Relaxed structures from a DFT study of Ge (Fd-3m) with Ga on 3.12% of the Ge sites (1.4×10²¹ cm⁻³); periodic array of neutral dopants, at the undoped r2SCAN lattice

They can include metastable forms, forms that only their symmetry keeps from distorting, and reference structures, such as a clean host or a free molecule. Many lattices were held, and may come from another functional.

A doped cell (GaGe31), relaxed in r2SCAN on the undoped crystal's lattice:
{"group": "I-43m", "cell": {"a": 11.353}, "sites": [["Ga", "2a", 0, 0, 0], ["Ge", "6b", 0, 0, 0.5], ["Ge", "8c", 0.1239, 0.1239, 0.8761], ["Ge", "24g", 0.0015, 0.2498, 0.7502], ["Ge", "24g", 0.1247, 0.1247, 0.3745]]}
